Relaxed structures: Mn3Sn

In Mn3Sn, every Mn atom was replaced by Zr or Hf. Each began in the structure of Mn3Sn, and the atoms and the lattice relaxed within its symmetry.

Mn3Sn (P63/mmc), spin-polarized, relaxed in HSE03:
{"group": "P6_3/mmc", "cell": {"a": 6.005, "c": 4.725}, "sites": [["Mn", "6h", 0.1621, 0.3242, 0.75], ["Sn", "2c", "1/3", "2/3", 0.25]]}

Mn3Sn (P63/mmc), spin-polarized, relaxed in HSE06:
{"group": "P6_3/mmc", "cell": {"a": 6.006, "c": 4.711}, "sites": [["Mn", "6h", 0.162, 0.324, 0.75], ["Sn", "2c", "1/3", "2/3", 0.25]]}

Zr3Sn (P63/mmc), unstable to distortion according to a learned potential, relaxed in r2SCAN+rVV10:
{"group": "P6_3/mmc", "cell": {"a": 6.291, "c": 5.159}, "sites": [["Sn", "2c", "1/3", "2/3", 0.25], ["Zr", "6h", 0.168, 0.3361, 0.75]]}

Zr3Sn (P63/mmc), unstable to distortion according to a learned potential, relaxed in HSE06:
{"group": "P6_3/mmc", "cell": {"a": 6.313, "c": 5.139}, "sites": [["Sn", "2c", "1/3", "2/3", 0.25], ["Zr", "6h", 0.1685, 0.3371, 0.75]]}

Hf3Sn (P63/mmc), unstable to distortion according to a learned potential, relaxed in r2SCAN+rVV10:
{"group": "P6_3/mmc", "cell": {"a": 6.221, "c": 5.062}, "sites": [["Hf", "6h", 0.1665, 0.3331, 0.75], ["Sn", "2c", "1/3", "2/3", 0.25]]}

Hf3Sn (P63/mmc), unstable to distortion according to a learned potential, relaxed in HSE03:
{"group": "P6_3/mmc", "cell": {"a": 6.271, "c": 5.09}, "sites": [["Hf", "6h", 0.1669, 0.3339, 0.75], ["Sn", "2c", "1/3", "2/3", 0.25]]}

Hf3Sn (P63/mmc), unstable to distortion according to a learned potential, relaxed in HSE06:
{"group": "P6_3/mmc", "cell": {"a": 6.269, "c": 5.085}, "sites": [["Hf", "6h", 0.1672, 0.3343, 0.75], ["Sn", "2c", "1/3", "2/3", 0.25]]}
